Relaxed structures: SiPb

Films of SiPb with (11-20) faces were cut to different thicknesses. Each has the bulk's composition, and bare surfaces. The in-plane lattice was held at the bulk's, and all atoms relaxed.

The (11-20) surface of SiPb (P63mc), 4.4 Å film, relaxed in PBE (Quantum ESPRESSO):
8
Lattice="7.2834 0 0 0 7.6721 0 0 0 15.2096" pbc="T T F"
Si 4.696 1.102 6.208
Si 1.054 6.57 6.208
Pb 7.133 1.047 7.316
Pb 3.491 6.625 7.316
Pb 3.491 2.789 7.894
Pb 7.133 4.883 7.894
Si 1.054 2.734 9.001
Si 4.696 4.938 9.001

The (11-20) surface of SiPb (P63mc), 6.6 Å film, relaxed in PBE (Quantum ESPRESSO):
12
Lattice="7.2834 0 0 0 7.6721 0 0 0 17.4192" pbc="T T F"
Si 4.56 1.486 6.172
Si 0.919 6.186 6.172
Pb 7.13 0.918 6.875
Pb 3.488 6.754 6.875
Pb 3.789 2.388 8.71
Si 1.032 2.581 8.71
Si 4.673 5.091 8.71
Pb 0.147 5.284 8.71
Pb 7.13 0.918 10.544
Pb 3.488 6.754 10.544
Si 4.56 1.486 11.247
Si 0.919 6.186 11.247

The (11-20) surface of SiPb (P63mc), 8.8 Å film, relaxed in PBE (Quantum ESPRESSO):
16
Lattice="7.2834 0 0 0 7.6721 0 0 0 19.6288" pbc="T T F"
Si 4.572 1.414 6.22
Si 0.931 6.258 6.22
Pb 7.081 0.892 7.018
Pb 3.44 6.78 7.018
Pb 3.726 2.491 8.636
Pb 0.084 5.182 8.636
Si 0.993 2.596 8.714
Si 4.635 5.077 8.714
Si 4.635 1.241 10.915
Si 0.993 6.432 10.915
Pb 0.084 1.346 10.993
Pb 3.726 6.327 10.993
Pb 3.44 2.944 12.611
Pb 7.081 4.728 12.611
Si 0.931 2.422 13.408
Si 4.572 5.25 13.408
